Relaxed structures: NaHgPO4

In NaHgPO4, one O atom in 16 (site 2 of 2) was replaced by F, S or As. All runs used one cell of 28 atoms, in which the atoms and the lattice relaxed.

NaHgPO4 (Cmcm), relaxed in r2SCAN:
{"group": "Cmcm", "cell": {"a": 5.858, "b": 9.396, "c": 6.463}, "sites": [["Hg", "4c", 0, 0.3059, 0.25], ["Na", "4a", 0, 0, 0], ["O", "8f", 0, 0.254, 0.5644], ["O", "8g", 0.2152, 0.4532, 0.75], ["P", "4c", 0, 0.3609, 0.75]]}

NaHgPO4 (Cmcm), relaxed in PBEsol:
{"group": "Cmcm", "cell": {"a": 5.881, "b": 9.432, "c": 6.436}, "sites": [["Hg", "4c", 0, 0.3073, 0.25], ["Na", "4a", 0, 0, 0], ["O", "8f", 0, 0.2548, 0.5635], ["O", "8g", 0.2153, 0.4552, 0.75], ["P", "4c", 0, 0.3628, 0.75]]}

NaHgPO4 (Cmcm), relaxed in r2SCAN+D3(BJ):
{"group": "Cmcm", "cell": {"a": 5.81, "b": 9.31, "c": 6.457}, "sites": [["Hg", "4c", 0, 0.3055, 0.25], ["Na", "4a", 0, 0, 0], ["O", "8f", 0, 0.2526, 0.5645], ["O", "8g", 0.2166, 0.4535, 0.75], ["P", "4c", 0, 0.3602, 0.75]]}

NaHgPO4 (Cmcm), relaxed in r2SCANh:
{"group": "Cmcm", "cell": {"a": 5.848, "b": 9.37, "c": 6.448}, "sites": [["Hg", "4c", 0, 0.3061, 0.25], ["Na", "4a", 0, 0, 0], ["O", "8f", 0, 0.2547, 0.5641], ["O", "8g", 0.2148, 0.4534, 0.75], ["P", "4c", 0, 0.361, 0.75]]}

F substituting for O (site 2 of 2) in NaHgPO4 (Cmcm), 1 in 16, relaxed in r2SCAN:
28
Lattice="-5.8444 -0.0121 0 2.9126 -4.7026 6.618 2.9318 4.7147 6.618" pbc="T T T"
O -4.169 -0.506 1.623
O -1.662 -0.506 1.706
Na 0.085 0.007 3.226
O -2.868 2.322 3.728
O -0.048 -2.279 3.758
P -0.046 -3.262 4.964
Hg -3.019 -1.978 4.964
O 1.729 0.442 4.964
F -1.656 0.55 4.964
P -3.015 1.455 4.964
Hg -0.005 3.086 4.964
O -0.048 -2.279 6.169
O -2.868 2.322 6.199
Na 0.085 0.007 6.701
Na 2.919 4.687 6.651
O 0.056 2.35 7.049
O 2.882 -2.378 7.065
Hg -0.015 -3.019 8.207
O -1.662 -0.506 8.221
P 2.928 -1.387 8.273
O 1.675 -0.494 8.304
Hg 2.917 1.696 8.338
P 0.016 3.316 8.272
O 2.969 -2.353 9.496
O -0.031 2.325 9.48
Na -0.013 -0.028 9.895
O 1.637 0.55 11.582
O 4.157 0.574 11.582

F substituting for O (site 2 of 2) in NaHgPO4 (Cmcm), 1 in 16, relaxed in PBEsol:
28
Lattice="-5.8694 -0.0165 0 2.9216 -4.7173 6.5888 2.9478 4.7338 6.5888" pbc="T T T"
O -4.186 -0.489 1.619
O -1.668 -0.491 1.697
Na 0.086 0.006 3.212
O -0.049 -2.294 3.733
O -2.89 2.324 3.701
P -0.045 -3.288 4.942
Hg -3.042 -1.994 4.942
O 1.734 0.424 4.942
F -1.667 0.544 4.942
P -3.035 1.445 4.942
Hg 0.019 3.107 4.942
O -0.049 -2.294 6.15
O -2.89 2.324 6.182
Na 2.94 4.702 6.621
Na 0.086 0.006 6.671
O 2.896 -2.379 7.03
O 0.054 2.371 7.005
Hg -0.024 -3.044 8.171
P 2.941 -1.372 8.238
O -1.668 -0.491 8.186
P 0.019 3.345 8.234
O 1.683 -0.472 8.264
Hg 2.924 1.689 8.3
O -0.026 2.338 9.442
O 2.975 -2.346 9.467
Na -0.008 -0.032 9.851
O 1.653 0.531 11.53
O 4.184 0.565 11.53

F substituting for O (site 2 of 2) in NaHgPO4 (Cmcm), 1 in 16, relaxed in r2SCAN+D3(BJ):
28
Lattice="-5.7868 -0.0154 0 2.8812 -4.6676 6.6086 2.9056 4.683 6.6086" pbc="T T T"
O -4.14 -0.504 1.615
O -1.636 -0.501 1.704
Na 0.081 0.01 3.225
O -2.827 2.311 3.723
O -0.054 -2.253 3.753
P -0.052 -3.235 4.956
Hg -2.994 -1.958 4.956
O 1.708 0.438 4.956
F -1.622 0.535 4.956
P -2.977 1.446 4.956
Hg -0.007 3.059 4.956
O -0.054 -2.253 6.16
O -2.827 2.311 6.19
Na 2.888 4.656 6.638
Na 0.081 0.01 6.688
O 0.064 2.322 7.037
O 2.849 -2.368 7.057
Hg -0.016 -2.991 8.195
O -1.636 -0.501 8.209
P 2.899 -1.38 8.264
O 1.647 -0.489 8.298
Hg 2.889 1.692 8.326
P 0.018 3.287 8.258
O 2.945 -2.345 9.485
O -0.032 2.299 9.465
Na -0.018 -0.027 9.884
O 1.608 0.543 11.565
O 4.123 0.568 11.565

S substituting for O (site 2 of 2) in NaHgPO4 (Cmcm), 1 in 16, relaxed in r2SCAN:
28
Lattice="-5.9958 0.1736 0 3.1367 -4.7692 6.6471 2.8592 4.5956 6.6471" pbc="T T T"
O -1.688 -0.381 1.554
O -4.187 -0.394 1.662
Na 0.119 0.01 3.096
O 0.09 -2.289 3.742
O -3.139 2.459 3.747
P 0.162 -3.227 4.985
Hg -3.137 -1.834 4.985
S -1.827 0.158 4.985
O 1.345 0.623 4.985
P -3.346 1.545 4.985
Hg -0.235 2.881 4.985
O 0.09 -2.289 6.229
O -3.139 2.459 6.224
Na -2.778 -4.591 6.649
Na 0.119 0.01 6.874
O -0.148 2.392 6.969
O 3.108 -2.533 7.274
P -0.067 3.3 8.242
Hg 0.214 -2.986 8.295
O 1.809 -0.567 8.309
Hg 3.073 1.609 8.322
P 3.069 -1.469 8.376
O -1.688 -0.381 8.417
O -0.028 2.236 9.344
O 2.989 -2.378 9.649
Na 0.081 0.005 9.968
O 1.863 0.368 11.632
O 4.416 0.669 11.632

S substituting for O (site 2 of 2) in NaHgPO4 (Cmcm), 1 in 16, relaxed in PBEsol:
28
Lattice="-6.024 0.2153 0 3.1837 -4.8002 6.6374 2.8403 4.5849 6.6374" pbc="T T T"
O -4.241 -0.397 1.639
O -1.731 -0.314 1.555
Na 0.121 -0.001 3.094
O 0.084 -2.298 3.729
O -3.159 2.489 3.732
P 0.188 -3.24 4.978
Hg -3.164 -1.783 4.978
S -1.841 0.181 4.978
O 1.345 0.599 4.978
P -3.369 1.571 4.978
Hg -0.26 2.872 4.978
O 0.084 -2.298 6.227
O -3.159 2.489 6.224
Na -2.745 -4.573 6.636
Na 0.121 -0.001 6.862
O -0.144 2.388 6.952
O 3.129 -2.551 7.259
P -0.115 3.314 8.226
Hg 0.311 -3.017 8.286
O 1.783 -0.612 8.317
Hg 3.152 1.568 8.308
P 3.069 -1.486 8.367
O -1.731 -0.314 8.401
O -0.055 2.249 9.335
O 3.04 -2.412 9.641
Na 0.095 0.012 9.958
O 1.901 0.301 11.615
O 4.453 0.681 11.615

S substituting for O (site 2 of 2) in NaHgPO4 (Cmcm), 1 in 16, relaxed in r2SCAN+D3(BJ):
28
Lattice="-5.9397 0.154 0 3.0929 -4.7284 6.6223 2.8468 4.5744 6.6223" pbc="T T T"
O -1.641 -0.411 1.558
O -4.138 -0.371 1.653
Na 0.124 0.016 3.081
O 0.087 -2.268 3.729
O -3.106 2.441 3.733
P 0.142 -3.212 4.967
Hg -3.101 -1.843 4.967
S -1.784 0.15 4.967
O 1.336 0.612 4.967
P -3.303 1.52 4.967
Hg -0.22 2.868 4.967
O 0.087 -2.268 6.205
O -3.106 2.441 6.2
Na -2.773 -4.573 6.621
Na 0.124 0.016 6.853
O -0.145 2.369 6.949
O 3.053 -2.513 7.234
P -0.048 3.278 8.217
Hg 0.178 -2.945 8.266
P 3.044 -1.45 8.339
O 1.802 -0.525 8.281
Hg 3.025 1.629 8.29
O -1.641 -0.411 8.375
O -0.04 2.215 9.321
O 2.948 -2.36 9.607
Na 0.074 0.001 9.935
O 1.811 0.386 11.589
O 4.363 0.633 11.589

S substituting for O (site 2 of 2) in NaHgPO4 (Cmcm), 1 in 16, relaxed in r2SCANh:
28
Lattice="-5.9893 0.1691 0 3.1301 -4.7539 6.6254 2.8592 4.5848 6.6254" pbc="T T T"
O -1.684 -0.388 1.553
O -4.174 -0.386 1.661
Na 0.12 0.011 3.088
O 0.091 -2.289 3.727
O -3.133 2.444 3.732
P 0.159 -3.22 4.969
Hg -3.134 -1.836 4.969
S -1.827 0.154 4.969
O 1.345 0.628 4.969
P -3.339 1.538 4.969
Hg -0.234 2.876 4.969
O 0.091 -2.289 6.211
O -3.133 2.444 6.207
Na -2.779 -4.582 6.63
Na 0.12 0.011 6.85
O -0.151 2.394 6.946
O 3.096 -2.522 7.246
P -0.064 3.292 8.218
Hg 0.21 -2.979 8.269
P 3.066 -1.462 8.346
O 1.816 -0.555 8.277
Hg 3.069 1.606 8.295
O -1.684 -0.388 8.385
O -0.034 2.232 9.317
O 2.979 -2.36 9.618
Na 0.081 0.003 9.933
O 1.862 0.37 11.594
O 4.408 0.667 11.594

As substituting for O (site 2 of 2) in NaHgPO4 (Cmcm), 1 in 16, spin-polarized, relaxed in r2SCAN:
28
Lattice="-5.9621 0.2048 0 3.1401 -4.7921 6.8708 2.8221 4.5874 6.8708" pbc="T T T"
O -3.886 -0.172 1.634
O -1.436 -0.83 1.788
Na 0.325 0.036 3.178
O 0.004 -2.257 3.911
O -3.059 2.523 3.898
P 0.044 -3.181 5.153
Hg -3.238 -1.896 5.153
As -1.756 0.017 5.153
O 1.266 0.797 5.153
P -3.33 1.649 5.153
Hg -0.25 3.011 5.153
O 0.004 -2.257 6.395
O -3.059 2.523 6.408
Na -2.777 -4.575 6.883
Na 0.325 0.036 7.128
O -0.164 2.455 7.127
O 2.656 -2.645 7.703
Hg 0.251 -2.871 8.545
O -1.436 -0.83 8.518
P -0.04 3.232 8.472
Hg 3.073 1.716 8.632
P 3.1 -1.56 8.705
O 2.076 -0.377 8.672
O -0.484 2.147 9.474
O 2.976 -2.337 10.05
Na 0.045 0.013 10.294
O 1.702 0.407 12.024
O 4.246 0.642 12.024

As substituting for O (site 2 of 2) in NaHgPO4 (Cmcm), 1 in 16, spin-polarized, relaxed in PBEsol:
28
Lattice="-5.9397 0.1935 0 3.1195 -4.7839 6.8972 2.8203 4.5905 6.8972" pbc="T T T"
O -3.863 -0.143 1.61
O -1.419 -0.861 1.806
Na 0.347 0.037 3.188
O -0.026 -2.244 3.928
O -3.028 2.508 3.913
P 0.031 -3.173 5.173
Hg -3.241 -1.906 5.173
As -1.728 -0.021 5.173
O 1.258 0.789 5.173
P -3.302 1.625 5.173
Hg -0.258 3.003 5.173
O -0.026 -2.244 6.418
O -3.028 2.508 6.433
Na -2.773 -4.577 6.905
O -0.155 2.451 7.141
Na 0.347 0.037 7.158
O 2.586 -2.625 7.75
O -1.419 -0.861 8.54
P -0.04 3.238 8.489
Hg 0.259 -2.863 8.578
O 2.077 -0.336 8.736
Hg 3.079 1.728 8.665
P 3.08 -1.546 8.754
O -0.534 2.159 9.493
O 2.964 -2.333 10.102
Na 0.047 0.013 10.338
O 1.699 0.39 12.07
O 4.247 0.659 12.07

As substituting for O (site 2 of 2) in NaHgPO4 (Cmcm), 1 in 16, spin-polarized, relaxed in r2SCAN+D3(BJ):
28
Lattice="-5.9236 0.1962 0 3.1141 -4.7561 6.8308 2.8095 4.5599 6.8308" pbc="T T T"
O -3.888 -0.179 1.616
O -1.434 -0.794 1.781
Na 0.323 0.041 3.149
O 0.002 -2.24 3.883
O -3.036 2.508 3.871
P 0.037 -3.165 5.123
Hg -3.212 -1.889 5.123
As -1.722 0.011 5.123
O 1.263 0.778 5.123
P -3.299 1.627 5.123
Hg -0.243 2.989 5.123
O 0.002 -2.24 6.363
O -3.036 2.508 6.375
Na -2.768 -4.546 6.841
Na 0.323 0.041 7.097
O -0.15 2.423 7.093
O 2.649 -2.625 7.64
P -0.038 3.213 8.429
Hg 0.248 -2.852 8.503
O -1.434 -0.794 8.465
P 3.076 -1.543 8.648
O 2.036 -0.376 8.631
Hg 3.057 1.708 8.574
O -0.465 2.131 9.437
O 2.964 -2.333 9.984
Na 0.042 0.014 10.235
O 1.676 0.405 11.954
O 4.218 0.621 11.954

As substituting for O (site 2 of 2) in NaHgPO4 (Cmcm), 1 in 16, spin-polarized, relaxed in r2SCANh:
28
Lattice="-5.9556 0.2089 0 3.1404 -4.7813 6.8488 2.8152 4.5723 6.8488" pbc="T T T"
O -3.874 -0.166 1.638
O -1.432 -0.83 1.782
Na 0.319 0.037 3.171
O 0.012 -2.259 3.896
O -3.054 2.512 3.882
P 0.046 -3.174 5.137
Hg -3.239 -1.895 5.137
As -1.764 0.015 5.137
O 1.262 0.804 5.137
P -3.329 1.648 5.137
Hg -0.256 3.004 5.137
O 0.012 -2.259 6.377
O -3.054 2.512 6.391
Na -2.771 -4.562 6.864
Na 0.319 0.037 7.102
O -0.169 2.459 7.102
O 2.655 -2.639 7.679
P -0.04 3.224 8.447
Hg 0.254 -2.861 8.518
O -1.432 -0.83 8.491
O 2.081 -0.375 8.635
Hg 3.069 1.711 8.604
P 3.1 -1.557 8.675
O -0.485 2.143 9.443
O 2.972 -2.323 10.02
Na 0.045 0.01 10.258
O 1.699 0.406 11.985
O 4.237 0.636 11.985
